Relaxed structures: MgLaCu2

In MgLaCu2, every La atom was replaced by Sc, Sr or Y. Each began in the structure of MgLaCu2, and the atoms and the lattice relaxed within its symmetry.

MgLaCu2 (P63/mmc), relaxed in PBEsol (VASP):
{"group": "P6_3/mmc", "cell": {"a": 4.598, "c": 8.718}, "sites": [["Cu", "4f", "1/3", "2/3", 0.581], ["La", "2c", "1/3", "2/3", 0.25], ["Mg", "2a", 0, 0, 0]]}

MgLaCu2 (P63/mmc), relaxed in SG4 (VASP):
{"group": "P6_3/mmc", "cell": {"a": 4.606, "c": 8.706}, "sites": [["Cu", "4f", "1/3", "2/3", 0.5814], ["La", "2c", "1/3", "2/3", 0.25], ["Mg", "2a", 0, 0, 0]]}

MgLaCu2 (P63/mmc), relaxed in LDA (GPAW):
{"group": "P6_3/mmc", "cell": {"a": 4.478, "c": 8.876}, "sites": [["Cu", "4f", "1/3", "2/3", 0.5703], ["La", "2c", "1/3", "2/3", 0.25], ["Mg", "2a", 0, 0, 0]]}

MgScCu2 (P63/mmc), relaxed in PBEsol (VASP):
{"group": "P6_3/mmc", "cell": {"a": 4.386, "c": 7.82}, "sites": [["Cu", "4f", "1/3", "2/3", 0.5906], ["Mg", "2a", 0, 0, 0], ["Sc", "2c", "1/3", "2/3", 0.25]]}

MgScCu2 (P63/mmc), relaxed in SG4 (VASP):
{"group": "P6_3/mmc", "cell": {"a": 4.394, "c": 7.835}, "sites": [["Cu", "4f", "1/3", "2/3", 0.5904], ["Mg", "2a", 0, 0, 0], ["Sc", "2c", "1/3", "2/3", 0.25]]}

MgScCu2 (P63/mmc), relaxed in LDA (GPAW):
{"group": "P6_3/mmc", "cell": {"a": 4.317, "c": 7.715}, "sites": [["Cu", "4f", "1/3", "2/3", 0.5904], ["Mg", "2a", 0, 0, 0], ["Sc", "2c", "1/3", "2/3", 0.25]]}

MgSrCu2 (P63/mmc), relaxed in PBEsol (VASP):
{"group": "P6_3/mmc", "cell": {"a": 4.434, "c": 10.499}, "sites": [["Cu", "4f", "1/3", "2/3", 0.5375], ["Mg", "2a", 0, 0, 0], ["Sr", "2c", "1/3", "2/3", 0.25]]}

MgSrCu2 (P63/mmc), relaxed in SG4 (VASP):
{"group": "P6_3/mmc", "cell": {"a": 4.442, "c": 10.543}, "sites": [["Cu", "4f", "1/3", "2/3", 0.5372], ["Mg", "2a", 0, 0, 0], ["Sr", "2c", "1/3", "2/3", 0.25]]}

MgSrCu2 (P63/mmc), relaxed in LDA (GPAW):
{"group": "P6_3/mmc", "cell": {"a": 4.365, "c": 10.279}, "sites": [["Cu", "4f", "1/3", "2/3", 0.5377], ["Mg", "2a", 0, 0, 0], ["Sr", "2c", "1/3", "2/3", 0.25]]}

MgYCu2 (P63/mmc), relaxed in PBEsol (VASP):
{"group": "P6_3/mmc", "cell": {"a": 4.493, "c": 8.276}, "sites": [["Cu", "4f", "1/3", "2/3", 0.59], ["Mg", "2a", 0, 0, 0], ["Y", "2c", "1/3", "2/3", 0.25]]}

MgYCu2 (P63/mmc), relaxed in SG4 (VASP):
{"group": "P6_3/mmc", "cell": {"a": 4.499, "c": 8.293}, "sites": [["Cu", "4f", "1/3", "2/3", 0.5896], ["Mg", "2a", 0, 0, 0], ["Y", "2c", "1/3", "2/3", 0.25]]}

MgYCu2 (P63/mmc), relaxed in LDA (GPAW):
{"group": "P6_3/mmc", "cell": {"a": 4.428, "c": 8.155}, "sites": [["Cu", "4f", "1/3", "2/3", 0.5899], ["Mg", "2a", 0, 0, 0], ["Y", "2c", "1/3", "2/3", 0.25]]}

MgScCu2 (P63/mmc), held on the lattice of MgLaCu2, relaxed in PBEsol (VASP):
{"group": "P6_3/mmc", "cell": {"a": 4.598, "c": 8.718}, "sites": [["Cu", "4f", "1/3", "2/3", 0.5924], ["Mg", "2a", 0, 0, 0], ["Sc", "2c", "1/3", "2/3", 0.25]]}

MgScCu2 (P63/mmc), held on the lattice of MgLaCu2, relaxed in SG4 (VASP):
{"group": "P6_3/mmc", "cell": {"a": 4.607, "c": 8.7}, "sites": [["Cu", "4f", "1/3", "2/3", 0.591], ["Mg", "2a", 0, 0, 0], ["Sc", "2c", "1/3", "2/3", 0.25]]}

MgScCu2 (P63/mmc), held on the lattice of MgLaCu2, relaxed in LDA (GPAW):
{"group": "P6_3/mmc", "cell": {"a": 4.481, "c": 8.871}, "sites": [["Cu", "4f", "1/3", "2/3", 0.5918], ["Mg", "2a", 0, 0, 0], ["Sc", "2c", "1/3", "2/3", 0.25]]}

MgScCu2 (P63/mmc), held on the lattice of MgLaCu2, relaxed in r2SCAN (VASP) (doubtful: it relaxed to a cell whose proportions differ from the given one's by over 8%):
{"group": "P6_3/mmc", "cell": {"a": 4.539, "c": 9.359}, "sites": [["Cu", "4f", "1/3", "2/3", 0.5689], ["Mg", "2a", 0, 0, 0], ["Sc", "2c", "1/3", "2/3", 0.25]]}
